Relaxed structures: CaBi2O4

In CaBi2O4, a fraction x of the Bi atoms was replaced by Sb. Every composition used one cell of 7 atoms with 2 of these sites, and the atoms and the lattice relaxed.

CaBi2O4 (C2/m), relaxed in PBEsol (VASP):
{"group": "C2/m", "cell": {"a": 11.22, "b": 3.503, "c": 6.573, "beta": 111.93}, "sites": [["Bi", "4i", 0.2138, 0, 0.7304], ["Ca", "2a", 0, 0, 0], ["O", "4i", 0.131, 0.5, 0.9505], ["O", "4i", 0.179, 0, 0.3241]]}

CaBi2O4 (C2/m), relaxed in LDA (Quantum ESPRESSO):
{"group": "C2/m", "cell": {"a": 10.969, "b": 3.471, "c": 6.49, "beta": 112.43}, "sites": [["Bi", "4i", 0.2089, 0, 0.7263], ["Ca", "2a", 0, 0, 0], ["O", "4i", 0.1309, 0.5, 0.9493], ["O", "4i", 0.1805, 0, 0.3249]]}

CaBi2O4 (C2/m), relaxed in mBEEF (VASP):
{"group": "C2/m", "cell": {"a": 11.453, "b": 3.533, "c": 6.702, "beta": 111.83}, "sites": [["Bi", "4i", 0.2197, 0, 0.7351], ["Ca", "2a", 0, 0, 0], ["O", "4i", 0.1317, 0.5, 0.9569], ["O", "4i", 0.1807, 0, 0.3227]]}

CaBiSbO4 (Cm), relaxed in LDA (Quantum ESPRESSO):
{"group": "Cm", "cell": {"a": 10.851, "b": 3.464, "c": 6.398, "beta": 113.96}, "sites": [["Bi", "2a", 0.298, 0.5, 0.2792], ["Ca", "2a", 0.0032, 0, 0.9957], ["O", "2a", 0.1319, 0.5, 0.9554], ["O", "2a", 0.1897, 0, 0.3373], ["O", "2a", 0.3055, 0.5, 0.6772], ["O", "2a", 0.3642, 0, 0.0347], ["Sb", "2a", 0.2076, 0, 0.7206]]}

CaBiSbO4 (Cm), relaxed in r2SCAN (VASP):
{"group": "Cm", "cell": {"a": 11.22, "b": 3.562, "c": 6.488, "beta": 115.03}, "sites": [["Bi", "2a", 0.2953, 0.5, 0.273], ["Ca", "2a", 0.0034, 0, 0.9992], ["O", "2a", 0.1271, 0.5, 0.9683], ["O", "2a", 0.1994, 0, 0.348], ["O", "2a", 0.3021, 0.5, 0.6771], ["O", "2a", 0.361, 0, 0.026], ["Sb", "2a", 0.2116, 0, 0.7086]]}

CaBiSbO4 (Cm), relaxed in mBEEF (VASP):
{"group": "Cm", "cell": {"a": 11.475, "b": 3.597, "c": 6.55, "beta": 115.15}, "sites": [["Bi", "2a", 0.2895, 0.5, 0.2686], ["Ca", "2a", 0.0022, 0, 0.001], ["O", "2a", 0.1244, 0.5, 0.9749], ["O", "2a", 0.202, 0, 0.3506], ["O", "2a", 0.3027, 0.5, 0.6757], ["O", "2a", 0.3617, 0, 0.021], ["Sb", "2a", 0.2175, 0, 0.7083]]}

CaSb2O4 (C2/m), relaxed in r2SCAN (VASP) (doubtful: it relaxed to a cell whose proportions differ from the given one's by over 8%):
{"group": "C2/m", "cell": {"a": 11.116, "b": 3.784, "c": 6.182, "beta": 115.46}, "sites": [["Ca", "2a", 0, 0, 0], ["O", "4i", 0.1312, 0.5, 0.0074], ["O", "4i", 0.2224, 0, 0.3584], ["Sb", "4i", 0.2065, 0, 0.6972]]}

CaSb2O4 (C2/m), relaxed in mBEEF (VASP) (doubtful: it relaxed to a cell whose proportions differ from the given one's by over 8%):
{"group": "C2/m", "cell": {"a": 11.398, "b": 3.899, "c": 6.332, "beta": 114.52}, "sites": [["Ca", "2a", 0, 0, 0], ["O", "4i", 0.1295, 0.5, 0.0429], ["O", "4i", 0.2314, 0, 0.3716], ["Sb", "4i", 0.2111, 0, 0.6874]]}
